Relaxed structures: Pd3Ag

Films of Pd3Ag with (0001) faces were cut to different thicknesses. Each has the bulk's composition, and bare surfaces. The in-plane lattice was held at the bulk's, and all atoms relaxed.

Pd3Ag (P63/mmc), relaxed in r2SCAN (VASP):
{"group": "P6_3/mmc", "cell": {"a": 5.565, "c": 4.641}, "sites": [["Ag", "2c", "1/3", "2/3", 0.25], ["Pd", "6h", 0.1655, 0.3309, 0.75]]}

Pd3Ag (P63/mmc), relaxed in PBEsol (VASP):
{"group": "P6_3/mmc", "cell": {"a": 5.509, "c": 4.58}, "sites": [["Ag", "2c", "1/3", "2/3", 0.25], ["Pd", "6h", 0.1654, 0.3308, 0.75]]}

Pd3Ag (P63/mmc), relaxed in SOGGA (VASP):
{"group": "P6_3/mmc", "cell": {"a": 5.487, "c": 4.558}, "sites": [["Ag", "2c", "1/3", "2/3", 0.25], ["Pd", "6h", 0.1654, 0.3308, 0.75]]}

The (0001) surface of Pd3Ag (P63/mmc), 4.6 Å film, relaxed in r2SCAN (VASP):
8
Lattice="5.5646 0 0 -2.7823 4.8191 0 0 0 15.2856" pbc="T T F"
Ag 0 3.213 6.367
Pd 1.402 0.81 6.544
Pd 4.162 0.81 6.544
Pd 2.782 3.2 6.544
Pd 0 1.619 8.741
Pd -1.38 4.009 8.741
Pd 1.38 4.009 8.741
Ag 2.782 1.606 8.919

The (0001) surface of Pd3Ag (P63/mmc), 4.6 Å film, relaxed in PBEsol (VASP):
8
Lattice="5.5089 0 0 -2.7544 4.7708 0 0 0 15.2856" pbc="T T F"
Ag 0 3.181 6.378
Pd 1.389 0.802 6.557
Pd 4.12 0.802 6.557
Pd 2.754 3.167 6.557
Pd 0 1.604 8.728
Pd -1.365 3.969 8.728
Pd 1.365 3.969 8.728
Ag 2.754 1.59 8.908

The (0001) surface of Pd3Ag (P63/mmc), 4.6 Å film, relaxed in SOGGA (VASP):
8
Lattice="5.4867 0 0 -2.7433 4.7516 0 0 0 15.2856" pbc="T T F"
Ag 0 3.168 6.384
Pd 1.383 0.799 6.562
Pd 4.103 0.799 6.562
Pd 2.743 3.154 6.562
Pd 0 1.597 8.724
Pd -1.36 3.953 8.724
Pd 1.36 3.953 8.724
Ag 2.743 1.584 8.902

The (0001) surface of Pd3Ag (P63/mmc), 6.9 Å film, relaxed in r2SCAN (VASP):
12
Lattice="5.5646 0 0 -2.7823 4.8191 0 0 0 17.5712" pbc="T T F"
Ag 0 3.213 6.392
Pd 1.39 0.802 6.52
Pd 4.175 0.802 6.52
Pd 2.782 3.214 6.52
Pd 0 1.607 8.786
Ag 2.782 1.606 8.786
Pd -1.39 4.016 8.786
Pd 1.39 4.016 8.786
Pd 1.39 0.802 11.051
Pd 4.175 0.802 11.051
Pd 2.782 3.214 11.051
Ag 0 3.213 11.179

The (0001) surface of Pd3Ag (P63/mmc), 6.9 Å film, relaxed in PBEsol (VASP):
12
Lattice="5.5089 0 0 -2.7544 4.7708 0 0 0 17.5712" pbc="T T F"
Ag 0 3.181 6.419
Pd 1.375 0.794 6.546
Pd 4.134 0.794 6.546
Pd 2.754 3.183 6.546
Pd 0 1.59 8.786
Ag 2.754 1.59 8.786
Pd -1.377 3.976 8.786
Pd 1.377 3.976 8.786
Pd 1.375 0.794 11.025
Pd 4.134 0.794 11.025
Pd 2.754 3.183 11.025
Ag 0 3.181 11.152

The (0001) surface of Pd3Ag (P63/mmc), 6.9 Å film, relaxed in SOGGA (VASP):
12
Lattice="5.4867 0 0 -2.7433 4.7516 0 0 0 17.5712" pbc="T T F"
Ag 0 3.168 6.432
Pd 1.37 0.791 6.556
Pd 4.117 0.791 6.556
Pd 2.743 3.17 6.556
Pd 0 1.583 8.786
Ag 2.743 1.584 8.786
Pd -1.372 3.96 8.786
Pd 1.372 3.96 8.786
Pd 1.37 0.791 11.015
Pd 4.117 0.791 11.015
Pd 2.743 3.17 11.015
Ag 0 3.168 11.139

The (0001) surface of Pd3Ag (P63/mmc), 9.1 Å film, relaxed in r2SCAN (VASP):
16
Lattice="5.5646 0 0 -2.7823 4.8191 0 0 0 19.8569" pbc="T T F"
Ag 0 3.213 6.394
Pd 1.39 0.803 6.499
Pd 4.174 0.803 6.499
Pd 2.782 3.214 6.499
Pd 0 1.596 8.774
Ag 2.782 1.606 8.789
Pd -1.4 4.021 8.774
Pd 1.4 4.021 8.774
Pd 1.382 0.798 11.083
Pd 4.182 0.798 11.083
Ag 0 3.213 11.068
Pd 2.782 3.223 11.083
Pd 0 1.605 13.358
Pd -1.392 4.016 13.358
Pd 1.392 4.016 13.358
Ag 2.782 1.606 13.463

The (0001) surface of Pd3Ag (P63/mmc), 9.1 Å film, relaxed in PBEsol (VASP):
16
Lattice="5.5089 0 0 -2.7544 4.7708 0 0 0 19.8569" pbc="T T F"
Ag 0 3.181 6.434
Pd 1.376 0.794 6.544
Pd 4.133 0.794 6.544
Pd 2.754 3.182 6.544
Pd 0 1.579 8.787
Ag 2.754 1.59 8.806
Pd -1.387 3.981 8.787
Pd 1.387 3.981 8.787
Pd 1.368 0.79 11.07
Pd 4.141 0.79 11.07
Ag 0 3.181 11.051
Pd 2.754 3.192 11.07
Pd 0 1.589 13.313
Pd -1.378 3.976 13.313
Pd 1.378 3.976 13.313
Ag 2.754 1.59 13.423

The (0001) surface of Pd3Ag (P63/mmc), 9.1 Å film, relaxed in SOGGA (VASP):
16
Lattice="5.4867 0 0 -2.7433 4.7516 0 0 0 19.8569" pbc="T T F"
Ag 0 3.168 6.454
Pd 1.371 0.791 6.558
Pd 4.116 0.791 6.558
Pd 2.743 3.169 6.558
Pd 0 1.573 8.792
Ag 2.743 1.584 8.811
Pd -1.381 3.965 8.792
Pd 1.381 3.965 8.792
Ag 0 3.168 11.046
Pd 1.362 0.786 11.065
Pd 4.125 0.786 11.065
Pd 2.743 3.179 11.065
Pd 0 1.583 13.299
Pd -1.373 3.96 13.299
Pd 1.373 3.96 13.299
Ag 2.743 1.584 13.403
